Relaxed structures: WMo

Films of WMo with (100) faces were cut to different thicknesses. Each has the bulk's composition, and bare surfaces. Indices refer to the conventional cell of the ordered crystal (C2/m). On the cubic axes of the simpler crystal in which Mo and W aren't told apart, (100) is of the type {110}. The in-plane lattice was held at the bulk's, and all atoms relaxed.

The (100) surface of WMo (C2/m), 4.4 Å film, relaxed in r2SCAN:
8
Lattice="8.9396 0 0 0 3.1604 0 0 0 15.2421" pbc="T T F"
Mo 3.325 0 6.572
W 7.85 0 6.633
W 1.115 1.58 6.578
Mo 5.592 1.58 6.63
Mo 5.583 0 8.612
W 3.325 1.58 8.609
W 1.121 0 8.664
Mo 7.851 1.58 8.67

The (100) surface of WMo (C2/m), 4.4 Å film, relaxed in PBEsol:
8
Lattice="8.8883 0 0 0 3.1415 0 0 0 15.2421" pbc="T T F"
Mo 3.319 0 6.589
W 7.792 0 6.623
W 1.111 1.571 6.588
Mo 5.558 1.571 6.627
Mo 5.553 0 8.615
W 3.319 1.571 8.619
W 1.112 0 8.654
Mo 7.792 1.571 8.653

The (100) surface of WMo (C2/m), 8.9 Å film, relaxed in r2SCAN:
16
Lattice="8.9396 0 0 0 3.1604 0 0 0 19.6841" pbc="T T F"
Mo 3.339 0 6.55
W 7.833 0 6.584
W 1.113 1.58 6.567
Mo 5.602 1.58 6.569
W 1.116 0 8.727
Mo 5.589 0 8.702
W 3.355 1.58 8.698
Mo 7.823 1.58 8.733
W 3.356 0 10.957
Mo 7.823 0 10.982
W 1.117 1.58 10.986
Mo 5.589 1.58 10.951
Mo 1.133 0 13.135
W 5.579 0 13.1
W 3.359 1.58 13.118
Mo 7.809 1.58 13.115

The (100) surface of WMo (C2/m), 8.9 Å film, relaxed in PBEsol:
16
Lattice="8.8883 0 0 0 3.1415 0 0 0 19.6841" pbc="T T F"
Mo 3.324 0 6.573
W 7.784 0 6.599
W 1.107 1.571 6.583
Mo 5.568 1.571 6.592
W 1.108 0 8.735
Mo 5.559 0 8.713
W 3.339 1.571 8.708
Mo 7.775 1.571 8.741
W 3.338 0 10.949
Mo 5.56 1.571 10.943
Mo 7.776 0 10.971
W 1.107 1.571 10.976
Mo 1.122 0 13.111
W 5.551 0 13.085
W 3.339 1.571 13.101
Mo 7.766 1.571 13.092

The (100) surface of WMo (C2/m), 13.3 Å film, relaxed in r2SCAN:
24
Lattice="8.9396 0 0 0 3.1604 0 0 0 24.1262" pbc="T T F"
Mo 3.343 0 6.551
W 7.833 0 6.583
W 1.114 1.58 6.563
Mo 5.603 1.58 6.575
W 1.12 0 8.71
Mo 5.588 0 8.69
W 3.357 1.58 8.687
Mo 7.823 1.58 8.717
W 3.358 0 10.941
Mo 7.823 0 10.947
Mo 5.59 1.58 10.935
W 1.118 1.58 10.957
Mo 1.118 0 13.192
W 5.59 0 13.17
W 3.35 1.58 13.185
Mo 7.825 1.58 13.179
W 3.351 0 15.439
Mo 7.824 0 15.409
Mo 1.119 1.58 15.437
W 5.588 1.58 15.416
W 7.815 1.58 17.544
Mo 1.105 0 17.551
W 5.594 0 17.563
Mo 3.365 1.58 17.575

The (100) surface of WMo (C2/m), 13.3 Å film, relaxed in PBEsol:
24
Lattice="8.8883 0 0 0 3.1415 0 0 0 24.1262" pbc="T T F"
Mo 3.326 0 6.584
W 7.784 0 6.611
W 1.109 1.571 6.59
Mo 5.568 1.571 6.608
W 1.111 0 8.728
Mo 5.558 0 8.711
W 3.34 1.571 8.707
Mo 7.776 1.571 8.736
W 3.339 0 10.947
Mo 5.56 1.571 10.939
Mo 7.777 0 10.953
W 1.108 1.571 10.964
Mo 1.109 0 13.187
W 5.561 0 13.162
W 3.33 1.571 13.179
Mo 7.78 1.571 13.173
W 3.329 0 15.42
Mo 7.782 0 15.39
Mo 1.111 1.571 15.416
W 5.558 1.571 15.399
Mo 1.101 0 17.518
W 5.56 0 17.536
Mo 3.343 1.571 17.542
W 7.773 1.571 17.515
